Relaxed structures: Ba2InO3Br

In Ba2InO3Br, every In atom was replaced by Al, Ga, Lu or Tl. Each began in the structure of Ba2InO3Br, and the atoms and the lattice relaxed within its symmetry.

Ba2AlO3Br (P4/nmm), relaxed in PBEsol:
{"group": "P4/nmm", "origin": 2, "cell": {"a": 3.918, "c": 16.434}, "sites": [["Al", "2c", 0.25, 0.25, 0.1885], ["Ba", "2c", 0.25, 0.25, 0.6803], ["Ba", "2c", 0.25, 0.25, 0.9132], ["Br", "2c", 0.25, 0.25, 0.4148], ["O", "2c", 0.25, 0.25, 0.0792], ["O", "4f", 0.25, 0.75, 0.2096]]}

Ba2AlO3Br (P4/nmm), relaxed in r2SCAN+D3(BJ):
{"group": "P4/nmm", "origin": 2, "cell": {"a": 3.927, "c": 16.44}, "sites": [["Al", "2c", 0.25, 0.25, 0.1893], ["Ba", "2c", 0.25, 0.25, 0.6777], ["Ba", "2c", 0.25, 0.25, 0.9131], ["Br", "2c", 0.25, 0.25, 0.4189], ["O", "2c", 0.25, 0.25, 0.0806], ["O", "4f", 0.25, 0.75, 0.2106]]}

Ba2GaO3Br (P4/nmm), relaxed in PBEsol:
{"group": "P4/nmm", "origin": 2, "cell": {"a": 4.01, "c": 15.984}, "sites": [["Ba", "2c", 0.25, 0.25, 0.6729], ["Ba", "2c", 0.25, 0.25, 0.91], ["Br", "2c", 0.25, 0.25, 0.4195], ["Ga", "2c", 0.25, 0.25, 0.193], ["O", "2c", 0.25, 0.25, 0.0759], ["O", "4f", 0.25, 0.75, 0.2156]]}

Ba2GaO3Br (P4/nmm), relaxed in r2SCAN+D3(BJ):
{"group": "P4/nmm", "origin": 2, "cell": {"a": 4.018, "c": 16.078}, "sites": [["Ba", "2c", 0.25, 0.25, 0.6721], ["Ba", "2c", 0.25, 0.25, 0.9102], ["Br", "2c", 0.25, 0.25, 0.4214], ["Ga", "2c", 0.25, 0.25, 0.1931], ["O", "2c", 0.25, 0.25, 0.0771], ["O", "4f", 0.25, 0.75, 0.2155]]}

Ba2LuO3Br (P4/nmm), relaxed in PBEsol:
{"group": "P4/nmm", "origin": 2, "cell": {"a": 4.319, "c": 15.067}, "sites": [["Ba", "2c", 0.25, 0.25, 0.6586], ["Ba", "2c", 0.25, 0.25, 0.907], ["Br", "2c", 0.25, 0.25, 0.4235], ["Lu", "2c", 0.25, 0.25, 0.2107], ["O", "2c", 0.25, 0.25, 0.0729], ["O", "4f", 0.25, 0.75, 0.2321]]}

Ba2LuO3Br (P4/nmm), relaxed in r2SCAN+D3(BJ):
{"group": "P4/nmm", "origin": 2, "cell": {"a": 4.338, "c": 15.183}, "sites": [["Ba", "2c", 0.25, 0.25, 0.6586], ["Ba", "2c", 0.25, 0.25, 0.9073], ["Br", "2c", 0.25, 0.25, 0.4237], ["Lu", "2c", 0.25, 0.25, 0.2104], ["O", "2c", 0.25, 0.25, 0.0735], ["O", "4f", 0.25, 0.75, 0.2315]]}

Ba2TlO3Br (P4/nmm), relaxed in PBEsol:
{"group": "P4/nmm", "origin": 2, "cell": {"a": 4.349, "c": 15.218}, "sites": [["Ba", "2c", 0.25, 0.25, 0.6563], ["Ba", "2c", 0.25, 0.25, 0.9056], ["Br", "2c", 0.25, 0.25, 0.4255], ["O", "2c", 0.25, 0.25, 0.066], ["O", "4f", 0.25, 0.75, 0.2349], ["Tl", "2c", 0.25, 0.25, 0.2089]]}

Ba2TlO3Br (P4/nmm), relaxed in r2SCAN+D3(BJ):
{"group": "P4/nmm", "origin": 2, "cell": {"a": 4.36, "c": 15.36}, "sites": [["Ba", "2c", 0.25, 0.25, 0.6568], ["Ba", "2c", 0.25, 0.25, 0.906], ["Br", "2c", 0.25, 0.25, 0.4259], ["O", "2c", 0.25, 0.25, 0.067], ["O", "4f", 0.25, 0.75, 0.2336], ["Tl", "2c", 0.25, 0.25, 0.2084]]}

Ba2GaO3Br (P4/nmm), held on the lattice of Ba2InO3Br, relaxed in PBEsol:
{"group": "P4/nmm", "origin": 2, "cell": {"a": 4.24, "c": 15.306}, "sites": [["Ba", "2c", 0.25, 0.25, 0.6705], ["Ba", "2c", 0.25, 0.25, 0.9071], ["Br", "2c", 0.25, 0.25, 0.4146], ["Ga", "2c", 0.25, 0.25, 0.1966], ["O", "2c", 0.25, 0.25, 0.0761], ["O", "4f", 0.25, 0.75, 0.2179]]}

Ba2GaO3Br (P4/nmm), held on the lattice of Ba2InO3Br, relaxed in r2SCAN+D3(BJ):
{"group": "P4/nmm", "origin": 2, "cell": {"a": 4.248, "c": 15.447}, "sites": [["Ba", "2c", 0.25, 0.25, 0.6695], ["Ba", "2c", 0.25, 0.25, 0.9071], ["Br", "2c", 0.25, 0.25, 0.4174], ["Ga", "2c", 0.25, 0.25, 0.196], ["O", "2c", 0.25, 0.25, 0.0771], ["O", "4f", 0.25, 0.75, 0.2177]]}
